Relaxed structures: TaNb2MoCo12

One point defect at a time was put into TaNb2MoCo12: Co vacancy (site 2 of 4); Nb vacancy (site 1 of 2); Nb vacancy (site 2 of 2). The perfect cell has 32 atoms. Its lattice was held, and the atoms relaxed.

TaNb2MoCo12 (I4mm), relaxed in r2SCAN:
{"group": "I4mm", "cell": {"a": 5.075, "c": 14.355}, "sites": [["Co", "4b", 0, 0.5, 0], ["Co", "4b", 0, 0.5, 0.25], ["Co", "8c", 0.247, 0.247, 0.6266], ["Co", "8c", 0.247, 0.247, 0.8734], ["Mo", "2a", 0, 0, 0.7502], ["Nb", "2a", 0, 0, 0.0007], ["Nb", "2a", 0, 0, 0.2498], ["Ta", "2a", 0, 0, 0.4992]]}

TaNb2MoCo12 (I4mm), relaxed in PBEsol:
{"group": "I4mm", "cell": {"a": 5.058, "c": 14.301}, "sites": [["Co", "4b", 0, 0.5, 0], ["Co", "4b", 0, 0.5, 0.25], ["Co", "8c", 0.247, 0.247, 0.8734], ["Co", "8c", 0.2473, 0.2473, 0.6267], ["Mo", "2a", 0, 0, 0.7502], ["Nb", "2a", 0, 0, 0.0004], ["Nb", "2a", 0, 0, 0.2499], ["Ta", "2a", 0, 0, 0.4994]]}

A neutral Co vacancy (site 2 of 4) in TaNb2MoCo12 (I4mm), 32-atom cell, relaxed in r2SCAN:
31
Lattice="5.0748 5.0748 0 5.0748 -5.0748 0 -2.5374 -2.5374 -7.1774" pbc="T T T"
Nb 2.535 -2.447 -7.171
Nb 2.54 2.447 -7.171
Co 3.818 -6.327 -5.378
Co 1.257 -3.823 -5.378
Co 3.82 -3.823 -5.38
Co 6.329 -1.252 -5.38
Co 6.32 -3.811 -5.338
Co 1.247 -1.264 -5.333
Co 3.829 -1.263 -5.338
Co 3.828 1.264 -5.333
Co 2.537 -5.075 -3.601
Mo 5.061 -5.062 -3.586
Nb 2.551 -2.55 -3.591
Co 5.075 -2.537 -3.576
Nb 7.598 -2.524 -3.591
Co 2.537 0 -3.61
Mo 5.088 -0.013 -3.586
Co 5.075 2.537 -3.567
Co 3.824 -3.822 -1.797
Co 6.326 -3.819 -1.799
Co 3.823 -1.256 -1.799
Co 6.326 -1.253 -1.797
Co 1.266 -1.25 -1.844
Co 8.884 -1.248 -1.839
Co 3.808 1.25 -1.844
Co 6.34 1.248 -1.839
Co 5.075 -2.537 0
Co 2.537 0 0
Co 7.612 0 0
Ta 2.611 2.535 -0.008
Ta 7.539 2.54 -0.008

A neutral Co vacancy (site 2 of 4) in TaNb2MoCo12 (I4mm), 32-atom cell, relaxed in PBEsol:
31
Lattice="5.0578 5.0578 0 5.0578 -5.0578 0 -2.5289 -2.5289 -7.1503" pbc="T T T"
Nb 2.526 -2.438 -7.145
Nb 2.532 2.438 -7.145
Co 3.805 -6.306 -5.361
Co 1.253 -3.809 -5.361
Co 3.807 -3.809 -5.363
Co 6.308 -1.249 -5.363
Co 6.303 -3.8 -5.317
Co 1.246 -1.259 -5.313
Co 3.813 -1.258 -5.317
Co 3.812 1.259 -5.313
Co 2.529 -5.058 -3.587
Mo 5.044 -5.045 -3.572
Nb 2.543 -2.543 -3.578
Co 5.058 -2.529 -3.563
Nb 7.572 -2.515 -3.578
Co 2.529 0 -3.594
Mo 5.072 -0.013 -3.572
Co 5.058 2.529 -3.556
Co 3.811 -3.81 -1.787
Co 6.305 -3.807 -1.789
Co 3.811 -1.251 -1.789
Co 1.26 -1.247 -1.837
Co 6.304 -1.248 -1.787
Co 8.857 -1.245 -1.833
Co 3.798 1.247 -1.837
Co 6.316 1.245 -1.833
Co 5.058 -2.529 0
Co 2.529 0 0
Co 7.587 0 0
Ta 2.605 2.526 -0.007
Ta 7.51 2.532 -0.007

A neutral Nb vacancy (site 1 of 2) in TaNb2MoCo12 (I4mm), 32-atom cell, spin-polarized, relaxed in r2SCAN:
{"group": "Amm2", "cell": {"a": 7.177, "b": 7.177, "c": 14.355}, "sites": [["Co", "4c", 0.2366, 0, 0.1228], ["Co", "4c", 0.2418, 0, 0.877], ["Co", "4c", 0.248, 0, 0.3751], ["Co", "4c", 0.2536, 0, 0.6247], ["Co", "4d", 0, 0.2345, 0.1218], ["Co", "4d", 0, 0.24, 0.8782], ["Co", "4e", 0.5, 0.2469, 0.6259], ["Co", "4e", 0.5, 0.248, 0.8738], ["Co", "8f", 0.2377, 0.2365, 0.0004], ["Co", "8f", 0.2495, 0.2498, 0.25], ["Mo", "2a", 0, 0, 0.2553], ["Mo", "2b", 0.5, 0, 0.753], ["Nb", "2a", 0, 0, 0.7441], ["Nb", "2b", 0.5, 0, 0.2476], ["Nb", "2b", 0.5, 0, 0.4995], ["Ta", "2a", 0, 0, 0.5008], ["Ta", "2b", 0.5, 0, 0.0004]]}

A neutral Nb vacancy (site 1 of 2) in TaNb2MoCo12 (I4mm), 32-atom cell, spin-polarized, relaxed in PBEsol:
{"group": "Amm2", "cell": {"a": 7.153, "b": 7.153, "c": 14.301}, "sites": [["Co", "4c", 0.2368, 0, 0.1228], ["Co", "4c", 0.2439, 0, 0.8766], ["Co", "4c", 0.2488, 0, 0.3743], ["Co", "4c", 0.2546, 0, 0.6257], ["Co", "4d", 0, 0.2367, 0.1226], ["Co", "4d", 0, 0.2437, 0.877], ["Co", "4e", 0.5, 0.2454, 0.6262], ["Co", "4e", 0.5, 0.249, 0.8738], ["Co", "8f", 0.2393, 0.2387, 0.0002], ["Co", "8f", 0.2502, 0.2498, 0.25], ["Mo", "2a", 0, 0, 0.255], ["Mo", "2b", 0.5, 0, 0.7543], ["Nb", "2a", 0, 0, 0.745], ["Nb", "2b", 0.5, 0, 0.2462], ["Nb", "2b", 0.5, 0, 0.4996], ["Ta", "2a", 0, 0, 0.501], ["Ta", "2b", 0.5, 0, 0.0007]]}

A neutral Nb vacancy (site 2 of 2) in TaNb2MoCo12 (I4mm), 32-atom cell, spin-polarized, relaxed in r2SCAN:
{"group": "Amm2", "cell": {"a": 7.177, "b": 7.177, "c": 14.355}, "sites": [["Co", "4c", 0.2393, 0, 0.6313], ["Co", "4c", 0.2396, 0, 0.8687], ["Co", "4c", 0.2484, 0, 0.3719], ["Co", "4c", 0.2485, 0, 0.1279], ["Co", "4d", 0, 0.2382, 0.6323], ["Co", "4d", 0, 0.2386, 0.8678], ["Co", "4e", 0.5, 0.2477, 0.873], ["Co", "4e", 0.5, 0.2477, 0.6268], ["Co", "8f", 0.2401, 0.2391, 0.7501], ["Co", "8f", 0.2493, 0.25, 0.4999], ["Mo", "2a", 0, 0, 0.2498], ["Mo", "2b", 0.5, 0, 0.7497], ["Nb", "2a", 0, 0, 0.0058], ["Nb", "2b", 0.5, 0, 0.2501], ["Nb", "2b", 0.5, 0, 0.5025], ["Ta", "2a", 0, 0, 0.4945], ["Ta", "2b", 0.5, 0, 0.9979]]}

A neutral Nb vacancy (site 2 of 2) in TaNb2MoCo12 (I4mm), 32-atom cell, spin-polarized, relaxed in PBEsol:
{"group": "Amm2", "cell": {"a": 7.153, "b": 7.153, "c": 14.301}, "sites": [["Co", "4c", 0.2416, 0, 0.631], ["Co", "4c", 0.2417, 0, 0.8691], ["Co", "4c", 0.2485, 0, 0.1273], ["Co", "4c", 0.2487, 0, 0.3724], ["Co", "4d", 0, 0.2414, 0.8686], ["Co", "4d", 0, 0.2415, 0.6314], ["Co", "4e", 0.5, 0.2484, 0.6268], ["Co", "4e", 0.5, 0.2487, 0.8731], ["Co", "8f", 0.241, 0.2404, 0.7501], ["Co", "8f", 0.2498, 0.25, 0.4999], ["Mo", "2a", 0, 0, 0.2499], ["Mo", "2b", 0.5, 0, 0.7499], ["Nb", "2a", 0, 0, 0.0048], ["Nb", "2b", 0.5, 0, 0.2501], ["Nb", "2b", 0.5, 0, 0.5036], ["Ta", "2a", 0, 0, 0.4955], ["Ta", "2b", 0.5, 0, 0.9968]]}
